Computed properties of GeSiS3 (P21/c)

The starting structure is a calculated one from the Alexandria database (agm005899476).

We optimised the atoms and lattice with plane-wave r2SCAN+rVV10 in our DFT code, keeping the symmetry. We then ran the hybrid HSE06 (our DFT code) on the result. For comparison we relaxed it with rVV10 (our DFT code).

Computing times, on virtual CPUs of a shared Intel Xeon server
Method | k-points | One run
r2SCAN+rVV10 (our DFT code) | 4×2×4 | 88 s on 2 CPUs
r2SCAN+rVV10 (VASP) | 4×2×4 | not given
rVV10 (our DFT code) | 4×2×4 | 1.8 min on 1 CPU
r2SCAN (our DFT code) | 4×2×4 | 82 s on 1 CPU
HSE06 (our DFT code) | 2×1×2 | 77 s on 1 CPU
HISS (our DFT code) | 2×1×2 | 84 s on 1 CPU
One run is the wall time to compute the 20-atom cell from scratch, at fixed geometry with those k-points, plus any analysis of its bands, orbitals and charges, which differs between methods.

The formation energy's elemental references include the S8 molecule.

The crystal is monoclinic (P21/c). Its primitive cell in POSCAR format:
GeSiS3
1.0
7.0435 0 -0.2168
0 10.5006 0
-1.7427 0 6.3263
Si S Ge
4 12 4
Direct
0.3082 0.7246 0.4861
0.6918 0.2754 0.5139
0.6918 0.2246 0.0139
0.3082 0.7754 0.9861
0.049 0.664 0.8998
0.951 0.336 0.1002
0.951 0.164 0.6002
0.049 0.836 0.3998
0.2169 0.5298 0.4399
0.7831 0.4702 0.5601
0.7831 0.0298 0.0601
0.2169 0.9702 0.9399
0.5084 0.7355 0.804
0.4916 0.2645 0.196
0.4916 0.2355 0.696
0.5084 0.7645 0.304
0.1248 0.0426 0.2775
0.8752 0.9574 0.7225
0.8752 0.5426 0.2225
0.1248 0.4574 0.7775

Si has 4 S at 2.10 to 2.15 Å; Ge has 3 S at 2.41 to 2.60 Å.

At 0 K, rVV10 finds no imaginary vibration at the zone centre.

Property | r2SCAN+rVV10 | HSE06 | rVV10
Band gap (eV) | 2.33 | 2.91 | 1.95
Formation energy (eV/atom) | −0.615 | n/a | −0.620
Volume per atom (Å³) | 23.20 | n/a | 23.40
Bulk modulus (GPa) | n/a | n/a | 24
Harmonic-mean electron mass (m_e) | 0.582 | n/a | 0.548
Harmonic-mean hole mass (m_e) | 3.59 | n/a | 1.23

In r2SCAN+rVV10 the gap is nearly direct; the valence edge is mainly S p.